CuTlSSe (I212121)

CuTlSSe was modelled from CuInSSe (I212121) by replacing In by Tl.

Structure relaxed by r2SCAN in our DFT code. Relaxed separately: PBEsol (our DFT code) and the machine-learned potential PET-MAD-S 1.6.

Computing times, on virtual CPUs of a shared AMD EPYC server
Method | k-points | One run
r2SCAN (our DFT code) | 7×7×7 | 3.3 min on 1 CPU
PBEsol (our DFT code) | 7×7×7 | 1.9 min on 1 CPU
r2SCAN+D4 (our DFT code) | 7×7×7 | 65 s on 1 CPU
TASK (GPAW) | 7×7×7 | not given
HSE06 (our DFT code) | 4×4×4 | 2 min on 2 CPUs
PET-MAD-S 1.6 | n/a | under 1 s on 1 CPU
One run is the wall time to compute the 8-atom cell from scratch, at fixed geometry with those k-points, plus any analysis of its bands, orbitals and charges, which differs between methods.

The formation energy's elemental references include the S8 molecule.

Formation energy (eV/atom): r2SCAN gives −0.319, PBEsol gives −0.231, PET-MAD-S 1.6 gives −0.330
Volume per atom (Å³): r2SCAN gives 23.94, PBEsol gives 23.38, PET-MAD-S 1.6 gives 23.82
Bulk modulus (GPa): PBEsol gives 61, PET-MAD-S 1.6 gives 62
Shear modulus (GPa): PBEsol gives 21, PET-MAD-S 1.6 gives 21
Debye temperature from elasticity (K): PBEsol gives 205, PET-MAD-S 1.6 gives 208
Highest TO phonon at Γ (cm⁻¹): r2SCAN gives 281, PBEsol gives 294, PET-MAD-S 1.6 gives 282

It has no band gap in r2SCAN.

At 0 K, r2SCAN finds no imaginary vibration at the zone centre.

The crystal is orthorhombic, I212121 (No. 24), with a = 5.744 Å, b = 5.765 Å, c = 11.569 Å. Its sites are S 4b (1/4, 0.041, 0); Cu 4c (0, 1/4, 0.1110); Se 4a (0.803, 0, 1/4); Tl 4c (0, 1/4, 0.6233). Tl has 2 S at 2.63 and 2 Se at 2.69 Å; Cu has 2 S at 2.27 and 2 Se at 2.44 Å.